Relaxed structures: Cd5Se2Te3

In Cd5Se2Te3, every Cd atom was replaced by Mg or Zn. Each began in the structure of Cd5Se2Te3, and the atoms and the lattice relaxed within its symmetry.

Cd5Se2Te3 (R3m), relaxed in r2SCAN (VASP):
{"group": "R3m", "cell": {"a": 4.524, "c": 55.36}, "sites": [["Cd", "3a", 0, 0, 0.0016], ["Cd", "3a", 0, 0, 0.2032], ["Cd", "3a", 0, 0, 0.3968], ["Cd", "3a", 0, 0, 0.5984], ["Cd", "3a", 0, 0, 0.8001], ["Se", "3a", 0, 0, 0.0496], ["Se", "3a", 0, 0, 0.2512], ["Te", "3a", 0, 0, 0.4481], ["Te", "3a", 0, 0, 0.6497], ["Te", "3a", 0, 0, 0.8512]]}

Mg5Se2Te3 (R3m), relaxed in PBE (VASP):
{"group": "R3m", "cell": {"a": 4.453, "c": 54.67}, "sites": [["Mg", "3a", 0, 0, 0.0021], ["Mg", "3a", 0, 0, 0.204], ["Mg", "3a", 0, 0, 0.3962], ["Mg", "3a", 0, 0, 0.5981], ["Mg", "3a", 0, 0, 0.8], ["Se", "3a", 0, 0, 0.0495], ["Se", "3a", 0, 0, 0.2514], ["Te", "3a", 0, 0, 0.4477], ["Te", "3a", 0, 0, 0.6496], ["Te", "3a", 0, 0, 0.8515]]}

Mg5Se2Te3 (R3m), relaxed in r2SCAN (VASP):
{"group": "R3m", "cell": {"a": 4.417, "c": 54.254}, "sites": [["Mg", "3a", 0, 0, 0.0021], ["Mg", "3a", 0, 0, 0.204], ["Mg", "3a", 0, 0, 0.3962], ["Mg", "3a", 0, 0, 0.5981], ["Mg", "3a", 0, 0, 0.8], ["Se", "3a", 0, 0, 0.0495], ["Se", "3a", 0, 0, 0.2514], ["Te", "3a", 0, 0, 0.4477], ["Te", "3a", 0, 0, 0.6495], ["Te", "3a", 0, 0, 0.8515]]}

Zn5Se2Te3 (R3m), relaxed in PBE (VASP):
{"group": "R3m", "cell": {"a": 4.253, "c": 51.962}, "sites": [["Se", "3a", 0, 0, 0.7491], ["Se", "3a", 0, 0, 0.9506], ["Te", "3a", 0, 0, 0.1487], ["Te", "3a", 0, 0, 0.3501], ["Te", "3a", 0, 0, 0.5516], ["Zn", "3a", 0, 0, 0.1999], ["Zn", "3a", 0, 0, 0.4016], ["Zn", "3a", 0, 0, 0.6031], ["Zn", "3a", 0, 0, 0.7969], ["Zn", "3a", 0, 0, 0.9984]]}

Zn5Se2Te3 (R3m), relaxed in r2SCAN (VASP):
{"group": "R3m", "cell": {"a": 4.204, "c": 51.405}, "sites": [["Se", "3a", 0, 0, 0.0494], ["Se", "3a", 0, 0, 0.2509], ["Te", "3a", 0, 0, 0.4483], ["Te", "3a", 0, 0, 0.6498], ["Te", "3a", 0, 0, 0.8514], ["Zn", "3a", 0, 0, 0.0016], ["Zn", "3a", 0, 0, 0.2031], ["Zn", "3a", 0, 0, 0.3969], ["Zn", "3a", 0, 0, 0.5984], ["Zn", "3a", 0, 0, 0.8002]]}
